Relaxed structures: In8N7As

The amount of Zn in In8N7As was varied, by putting it in place of one In atom (site 8 of 8) in cells of 32 and 16 atoms. In each cell the atoms and the lattice relaxed.

Zn substituting for In (site 8 of 8) in In8N7As (Cm), 6.25% Zn, relaxed in PBE:
32
Lattice="0 -7.1454 0 6.3853 3.5727 -0.0065 3.1586 1.7863 12.1581" pbc="T T T"
N 1.037 -5.36 0.506
N 4.284 -3.582 0.582
N 1.024 -1.786 0.577
N 4.285 0.01 0.589
In 0.8 -5.358 2.643
In 0.825 -1.787 2.729
In 4.455 -3.562 2.813
In 4.456 -0.011 2.819
N 5.326 -1.788 3.59
N 5.32 1.787 3.73
As 2.184 -3.613 3.943
As 2.182 0.04 3.941
In 5.285 1.788 6.078
Zn 5.282 -1.788 6.467
In 2.1 -3.589 6.554
In 2.097 0.017 6.551
N 4.279 -3.545 6.927
N 4.279 -0.029 6.915
N 7.295 -1.786 7.021
N 7.335 1.786 6.994
In 4.27 -3.579 9.136
In 4.273 0.007 9.119
In 7.374 -1.786 9.192
In 7.37 1.786 9.182
N 8.516 0.004 9.795
N 8.522 3.569 9.787
N 5.297 -1.781 9.899
N 5.305 1.782 9.903
In 8.477 0.002 11.982
In 8.486 3.571 11.97
In 5.323 -1.781 12.08
In 5.326 1.781 12.086

Zn substituting for In (site 8 of 8) in In8N7As (Cm), 12.5% Zn, relaxed in PBE:
16
Lattice="0 -3.5473 0 -6.2971 0 0.0424 -3.0471 1.7737 -12.7605" pbc="T T T"
N -5.137 -1.774 -12.237
N -8.278 0 -12.227
In -8.448 0 -10.072
In -4.978 -1.774 -10.008
N -4.077 0 -9.353
As -7.15 -1.774 -8.55
In -7.348 -1.774 -5.792
Zn -4.224 0 -5.577
N -5.206 -1.774 -5.281
N -2.199 0 -5.277
In -5.246 -1.774 -3.074
In -2.11 0 -3.068
N -1.025 -1.774 -2.385
N -4.181 0 -2.349
In -1.044 -1.774 -0.19
In -4.151 0 -0.169
